Fe2TiO5 (Cmcm)

The starting structure is Materials Project mp-20117.

VASP relaxed the atoms and the lattice in PBE+U, with PBE PAW potentials (O, Ti_pv, Fe_pv), a 520 eV cutoff, Gaussian smearing of 0.05 eV, U = 5.3 eV on Fe d and 7×7×2 k-points along the computed cell's own vectors. r2SCAN was run once at that geometry, with no U, from the same starting spins. The spins are collinear and spin–orbit coupling is left out, so no moment has an orbital part. An atom's moment is the part within a sphere round it, so the atoms' moments needn't add up to the cell's. In a test, such moments on V to Ni lay typically 0.2 to 0.4 μB from measured ordered moments. In a test, a search of spin orders like the one below ended with antiparallel spins for three in four known antiferromagnets, and with parallel ones for seven in eight ferromagnets.

Computing times, on virtual CPUs of a shared Intel Xeon server
Method | k-points | Work | Runs | Total CPU time
PBE+U (VASP) | 7×7×2 | 1 cell of 16 atoms, relaxed | 6 | 86 min
r2SCAN (VASP) | 7×7×2 | 1 cell of 16 atoms, fixed geometry | 1 | 39 min
A total includes any relaxation, mostly from another method's geometry, and further runs for band edges, spin states, other properties or references, whose cells and meshes can differ.

The PBE+U formation energy is against the pure elements, each relaxed by the same method but with no U on Fe. It includes the fitted corrections of Wang et al. (2021) that the Materials Project uses: −0.687 eV for each O and −2.256 eV for each Fe. In a test on known compounds, such values lay typically 0.05 eV per atom from measured enthalpies, and over 0.18 in one case of ten. It doesn't show whether the crystal is stable against other compounds.

Net spin moment of the 16-atom cell: PBE+U gives 0.00 μB, r2SCAN gives 0.00 μB
Formation energy: PBE+U gives −2.359 eV/atom
Volume: PBE+U gives 11.78 Å³ per atom

In PBE+U the state given has antiparallel spins that cancel, and a gap at the computed k-points. Its spins started with sizes of 5 μB on Fe. The crystal was first relaxed from a start with parallel spins, and two other patterns of signs were then tried at that geometry. The lower lay 39 meV per atom of Fe below the first state, so it was relaxed in its turn and is the one given. The first had parallel spins, with a net moment of 20.00 μB for this cell. An order that wasn't tried may lie lower. The relaxation kept the symmetry of the atoms and their starting spins. Any distortions of under 0.02 Å were then averaged out.

The crystal is orthorhombic (Cmcm). Its 16-atom cell in extended XYZ format, in Å:
16
Lattice="1.897 -4.9786 0 1.897 4.9786 0 0 0 9.9788" pbc="T T T"
O 1.897 -1.936 0.773
O 1.897 1.936 9.206
O 1.897 1.936 5.762
O 1.897 -1.936 4.216
O 1.897 -4.507 1.192
O 1.897 4.507 8.787
O 1.897 2.474 2.495
O 1.897 -2.474 7.484
O 1.897 4.507 6.181
O 1.897 -4.507 3.797
Ti 1.897 -3.167 2.495
Ti 1.897 3.167 7.484
Fe 1.897 -3.579 9.361
Fe 1.897 3.579 0.618
Fe 1.897 3.579 4.372
Fe 1.897 -3.579 5.607

Spin moments in μB, in the same order of atoms:
PBE+U: −0.09 0.09 −0.09 0.09 0.00 0.00 0.00 0.00 0.00 0.00 0.00 0.00 4.30 −4.30 4.30 −4.30
r2SCAN: −0.12 0.12 −0.12 0.12 0.00 0.00 0.00 0.00 0.00 0.00 0.00 0.00 4.11 −4.11 4.11 −4.11

The measured lattice constant a is 3.725 Å (Crystallography Open Database entry 1011342, 1930; it is an early determination), while PBE+U gives 3.794 Å. The measured lattice constant b is 9.79 Å (Crystallography Open Database entry 1011342, 1930; it is an early determination), while PBE+U gives 9.957 Å. The measured lattice constant c is 9.93 Å (Crystallography Open Database entry 1011342, 1930; it is an early determination), while PBE+U gives 9.979 Å.